CaVO2 (R-3m)

The starting structure is a calculated one from the Open Quantum Materials Database.

We optimised the atoms and lattice with plane-wave r2SCAN in our DFT code, keeping the symmetry. We then ran PBEsol+SOC (VASP) on the result. For comparison we relaxed it with the hybrid HSE06 (our DFT code) and PBEsol (our DFT code).

Computing times, on virtual CPUs of a shared AMD EPYC server
Method | k-points | One run
r2SCAN (our DFT code) | 14×14×14 | 92 s on 1 CPU
PBEsol (our DFT code) | 14×14×14 | 73 s on 1 CPU
PBEsol+SOC (VASP) | 14×14×14 | not given
LAK (VASP) | 14×14×14 | not given
MS-B86bl (VASP) | 14×14×14 | not given
HSE06 (our DFT code) | 11×11×11 | 48 s on 8 CPUs
HSEsol (our DFT code) | 11×11×11 | 41 s on 8 CPUs
RPA@r2SCAN (VASP) | n/a | not given
PBEsol+DMFT (w2dynamics) | 16×16×16 | not given
One run is the wall time to compute the 4-atom cell from scratch, at fixed geometry with those k-points, plus any analysis of its bands, orbitals and charges, which differs between methods. The RPA's time for a cell covers about twenty starts of its program, on the primitive cell and several k-meshes, which count as one run. DMFT's k-points and times are for primitive cells, which can have fewer atoms, and one run covers its bands and all the iterations of its loop.

The Fermi velocity is from interpolated bands, which at times puts it 10 to 20% too low. The density of states is a broadened average over interpolated bands, and can be 20% or more from the value at the Fermi level itself. Bulk CaVO2 was computed with parallel spins. At its relaxed geometry under PBEsol, the lower of two antiparallel starts ends about 225 meV per magnetic atom lower, so the moment, gap and stability given are not the ground state's.

Band gap (eV): r2SCAN gives 0.34, HSE06 gives 1.83, PBEsol gives 0.00, PBEsol+SOC gives 0.00
Formation energy (eV/atom): r2SCAN gives −2.674, HSE06 gives −2.705, PBEsol gives −2.299
Spin moment per atom (μB): r2SCAN gives 0.75, HSE06 gives 0.75, PBEsol gives 0.65, PBEsol+SOC gives 0.69
Volume per atom (Å³): r2SCAN gives 11.65, HSE06 gives 11.68, PBEsol gives 11.11
Density of states at E_F (states/eV per atom): PBEsol gives 0.79, PBEsol+SOC gives 0.71
Highest phonon at Γ (cm⁻¹): r2SCAN gives 471, HSE06 gives 481, PBEsol gives 457
Mean Fermi velocity (10⁵ m/s): PBEsol gives 1.3

In r2SCAN the valence edge is mainly V d; the conduction edge is mainly V d and Ca d. LDA in the program Quantum ESPRESSO disagrees on the spin moment per atom, giving 0.43 μB. Dynamical mean-field theory (PBEsol+DMFT in w2dynamics; U = 5.8 eV and J = 0.64 eV on V d; a static U of 8 eV on O p) describes the paramagnet at 600 K. Such results depend on U and J, and a gap is typically 0.6 eV off. The paramagnet is an insulator, whose states are 89% V d just below the gap and 72% just above. It has a gap of about 3.3 eV and unscreened d moments of up to 2.9 μB.

At 0 K, r2SCAN finds no imaginary vibration at the zone centre. The RPA's numerical error is about 5 meV per atom in a crystal with a clear gap and 15 in one without (40 in a magnetic metal), or at times three times that, so it doesn't resolve smaller differences. In RPA@r2SCAN (VASP), at the r2SCAN geometry, this crystal's formation energy from the elements is −2.553 eV/atom.

The crystal is trigonal, R-3m (No. 166, hexagonal axes), with a = 3.262 Å, c = 15.167 Å. Its sites are O 6c (0, 0, 0.2408); Ca 3a (0, 0, 0); V 3b (0, 0, 1/2).